Tetragonal Ta4MoIr3 from first principles

This crystal was derived from Zr4MoIr3 (I4/mmm) by replacing Zr by Ta.

r2SCAN: meta-GGA DFT (our DFT code), gave the structure
HSE06: hybrid DFT (our DFT code), at the r2SCAN geometry
PBEsol: plane-wave DFT (our DFT code), relaxed for itself
PET-OMat-S: machine-learned potential, relaxed for itself

Computing times, on virtual CPUs of a shared AMD EPYC server
Method | k-points | One run
r2SCAN (our DFT code) | 9×9×9 | 65 s on 1 CPU
r2SCAN (GPAW) | 9×9×9 | not given
PBEsol (our DFT code) | 9×9×9 | 42 s on 1 CPU
MVS (VASP) | 9×9×9 | not given
r2SCAN+SOC (our DFT code) | 9×9×9 | 3 min on 8 CPUs
HSE06 (our DFT code) | 7×7×7 | 62 s on 8 CPUs
PET-OMat-S | n/a | 1.3 s on 1 CPU
PBEsol+DMFT (w2dynamics) | 8×8×8 | not given
One run is the wall time to compute the 8-atom cell from scratch, at fixed geometry with those k-points, plus any analysis of its bands, orbitals and charges, which differs between methods. DMFT's k-points and times are for primitive cells, which can have fewer atoms, and one run covers its bands and all the iterations of its loop.

A machine-learned potential finds that this structure, once disturbed, distorts and gains at least 24 meV per atom. HSE06 tends to make a metal's bands too wide and its moments too large, so a GGA is often nearer to measurement. The density of states is a broadened average over interpolated bands, and can be 20% or more from the value at the Fermi level itself.

{"space_group": "I4/mmm (No. 139)", "abc_angstrom": [4.655, 4.655, 12.02], "angles": [90, 90, 90], "sites": [["Ta", "8g", 0, 0.5, 0.1266], ["Mo", "2a", 0, 0, 0], ["Ir", "2b", 0, 0, 0.5], ["Ir", "4e", 0, 0, 0.2607]]}

At 0 K, PBEsol finds it unstable, with imaginary vibration at the zone centre (down to 95i cm⁻¹).

Method | Formation energy (eV/atom) | Volume per atom (Å³) | Density of states at E_F (states/eV per atom) | Highest phonon at Γ (cm⁻¹)
r2SCAN | −0.402 | 16.28 | 0.86 | n/a
HSE06 | n/a | n/a | 0.66 | n/a
PBEsol | −0.346 | 16.03 | 0.91 | 226
PET-OMat-S | −0.372 | 16.53 | n/a | 220

It has no band gap in r2SCAN, and the states at the Fermi level are mainly Ta d and Ir d. It has none in HSE06 either. Dynamical mean-field theory (PBEsol+DMFT in w2dynamics; U = 3.2 eV and J = 0.53 eV on Mo d) describes the paramagnet at 600 K. Such results depend on U and J. The paramagnet is a Fermi liquid. It has a mass enhancement of 1.0 and no large unscreened d moment.